Relaxed structures: BiSbO3

A uniaxial stress strained BiSbO3 along [100]. Positive strain is tensile. Indices refer to the conventional cell of the ordered crystal (Pna21). The atoms and the rest of the lattice relaxed, so that the only stress is the imposed one.

BiSbO3 (Pna21), relaxed in PBEsol:
{"group": "Pna2_1", "cell": {"a": 5.523, "b": 12.539, "c": 4.948}, "sites": [["Bi", "4a", 0.0666, 0.3737, 0.0286], ["O", "4a", 0.0875, 0.9445, 0.651], ["O", "4a", 0.0943, 0.5586, 0.8828], ["O", "4a", 0.2481, 0.7416, 0.7324], ["Sb", "4a", 0.0782, 0.1269, 0.4551]]}

BiSbO3 (Pna21), -3% uniaxial strain along [100], relaxed in r2SCAN:
{"group": "Pna2_1", "cell": {"a": 5.375, "b": 12.673, "c": 5.135}, "sites": [["Bi", "4a", 0.0666, 0.3776, 0.0335], ["O", "4a", 0.0835, 0.9421, 0.6571], ["O", "4a", 0.0958, 0.5606, 0.8802], ["O", "4a", 0.2483, 0.2443, 0.2333], ["Sb", "4a", 0.074, 0.1331, 0.4459]]}

BiSbO3 (Pna21), -3% uniaxial strain along [100], relaxed in PBEsol:
{"group": "Pna2_1", "cell": {"a": 5.358, "b": 12.56, "c": 5.02}, "sites": [["Bi", "4a", 0.0683, 0.3772, 0.0272], ["O", "4a", 0.0742, 0.9429, 0.6447], ["O", "4a", 0.0877, 0.5607, 0.8881], ["O", "4a", 0.2393, 0.7459, 0.739], ["Sb", "4a", 0.0733, 0.1324, 0.451]]}

BiSbO3 (Pna21), -1.5% uniaxial strain along [100], relaxed in r2SCAN:
{"group": "Pna2_1", "cell": {"a": 5.459, "b": 12.663, "c": 5.098}, "sites": [["Bi", "4a", 0.0659, 0.3758, 0.0342], ["O", "4a", 0.0904, 0.9429, 0.6607], ["O", "4a", 0.0992, 0.5594, 0.8772], ["O", "4a", 0.243, 0.2419, 0.2299], ["Sb", "4a", 0.0763, 0.1302, 0.448]]}

BiSbO3 (Pna21), -1.5% uniaxial strain along [100], relaxed in PBEsol:
{"group": "Pna2_1", "cell": {"a": 5.441, "b": 12.547, "c": 4.986}, "sites": [["Bi", "4a", 0.0674, 0.3753, 0.0281], ["O", "4a", 0.0813, 0.9437, 0.6477], ["O", "4a", 0.0914, 0.5596, 0.8851], ["O", "4a", 0.2439, 0.7437, 0.7361], ["Sb", "4a", 0.0758, 0.1295, 0.453]]}

BiSbO3 (Pna21), +1.5% uniaxial strain along [100], relaxed in r2SCAN:
{"group": "Pna2_1", "cell": {"a": 5.625, "b": 12.653, "c": 5.015}, "sites": [["Bi", "4a", 0.0661, 0.3738, 0.0349], ["O", "4a", 0.1, 0.9437, 0.6662], ["O", "4a", 0.1052, 0.5575, 0.8728], ["O", "4a", 0.236, 0.2387, 0.225], ["Sb", "4a", 0.0802, 0.1263, 0.4512]]}

BiSbO3 (Pna21), +1.5% uniaxial strain along [100], relaxed in PBEsol:
{"group": "Pna2_1", "cell": {"a": 5.606, "b": 12.534, "c": 4.909}, "sites": [["Bi", "4a", 0.0663, 0.3726, 0.0291], ["O", "4a", 0.0925, 0.9451, 0.6541], ["O", "4a", 0.097, 0.5578, 0.8813], ["O", "4a", 0.2484, 0.2398, 0.2288], ["Sb", "4a", 0.0803, 0.1249, 0.4567]]}

BiSbO3 (Pna21), +3% uniaxial strain along [100], relaxed in r2SCAN:
{"group": "Pna2_1", "cell": {"a": 5.708, "b": 12.652, "c": 4.972}, "sites": [["Bi", "4a", 0.067, 0.3734, 0.0351], ["O", "4a", 0.1031, 0.9438, 0.6682], ["O", "4a", 0.1078, 0.5569, 0.8712], ["O", "4a", 0.2336, 0.2378, 0.2233], ["Sb", "4a", 0.0819, 0.1251, 0.4522]]}

BiSbO3 (Pna21), +3% uniaxial strain along [100], relaxed in PBEsol:
{"group": "Pna2_1", "cell": {"a": 5.689, "b": 12.529, "c": 4.864}, "sites": [["Bi", "4a", 0.0662, 0.3718, 0.0291], ["O", "4a", 0.0966, 0.9455, 0.6566], ["O", "4a", 0.0992, 0.5573, 0.8807], ["O", "4a", 0.2454, 0.2381, 0.2251], ["Sb", "4a", 0.0822, 0.1232, 0.4584]]}

BiSbO3 (Pna21), +3% uniaxial strain along [100], other dimensions held, relaxed in r2SCAN:
{"group": "Pna2_1", "cell": {"a": 5.708, "b": 12.656, "c": 5.058}, "sites": [["Bi", "4a", 0.0663, 0.3739, 0.039], ["O", "4a", 0.1043, 0.9438, 0.6702], ["O", "4a", 0.1096, 0.5565, 0.869], ["O", "4a", 0.2321, 0.2379, 0.2232], ["Sb", "4a", 0.0808, 0.1255, 0.4486]]}

BiSbO3 (Pna21), +3% uniaxial strain along [100], other dimensions held, relaxed in PBEsol:
{"group": "Pna2_1", "cell": {"a": 5.689, "b": 12.539, "c": 4.948}, "sites": [["Bi", "4a", 0.0659, 0.3722, 0.0335], ["O", "4a", 0.0976, 0.9455, 0.6586], ["O", "4a", 0.1012, 0.5566, 0.8774], ["O", "4a", 0.2444, 0.2382, 0.2259], ["Sb", "4a", 0.0815, 0.1234, 0.4546]]}
